CdHgZnTe3 (Pmm2)

CdHgZnTe3 was modelled from CdHgZnS3 (Pmm2; itself made from CdS by substitution) by replacing S by Te.

We optimised the atoms and lattice with plane-wave r2SCAN in our DFT code, keeping the symmetry. We then ran the hybrid HSE06 (our DFT code) on the result.

Computing times, on virtual CPUs of a shared AMD EPYC server
Method | k-points | One run
r2SCAN (our DFT code) | 6×2×4 | 3.1 min on 1 CPU
GLLB-SC (GPAW) | 6×2×4 | not given
TASK (GPAW) | 6×2×4 | not given
PBEsol0 (VASP) | 3×1×2 | not given
HSE06 (our DFT code) | 3×1×2 | 96 s on 1 CPU
One run is the wall time to compute the 12-atom cell from scratch, at fixed geometry with those k-points, plus any analysis of its bands, orbitals and charges, which differs between methods.

Spin-orbit coupling is left out of the properties listed below, though the crystal holds Hg and Te. For the thermal conductivity, force constants were fitted to randomly displaced supercells, with k-meshes of their own, for the phonons' Boltzmann equation with three-phonon, four-phonon and isotope scattering. The crystal is perfect, ordered and at its 0 K volume, and conduction and scattering by electrons are left out. With r2SCAN or PBEsol, half of about 90 measured crystals came within a fifth and nine in ten within a factor of 2, not counting the softest and most anharmonic, for which no value is given. Heat that tunnels between modes is added, by Wigner's formula. A random alloy can conduct several times less than an ordered one, and tens of times less if its masses differ widely. A learned potential lacks long-range dipole forces, and is typically 10 to 25% from DFT.

The crystal is orthorhombic (Pmm2). Its primitive cell in POSCAR format:
CdHgZnTe3
1.0
4.5231 0 0
0 13.5969 0
0 0 6.4253
Te Zn Cd Hg
6 2 2 2
Direct
0.5 0.6591 0.7371
0 0.5 0.2744
0.5 0.3409 0.7371
0 0.1598 0.2353
0.5 0 0.7762
0 0.8402 0.2353
0.5 0.5 0.4994
0 0 0.001
0 0.6635 0.0005
0 0.3365 0.0005
0.5 0.1633 0.5016
0.5 0.8367 0.5016

At 0 K, r2SCAN finds no imaginary vibration at the zone centre.

Property | Method and value
Band gap (eV) | r2SCAN gives 0.63, HSE06 gives 1.07
Formation energy (eV/atom) | r2SCAN gives −0.434
Volume per atom (Å³) | r2SCAN gives 32.93
Mean lattice thermal conductivity at 300 K (W/(m K)) | r2SCAN gives 1.51

In r2SCAN the gap is direct; the valence edge is mainly Te p. The hybrid PBEsol0 in the program VASP disagrees on the band gap, giving 1.63 eV. PBEsol+D3(BJ) in the program Quantum ESPRESSO disagrees on the band gap, giving 0.12 eV.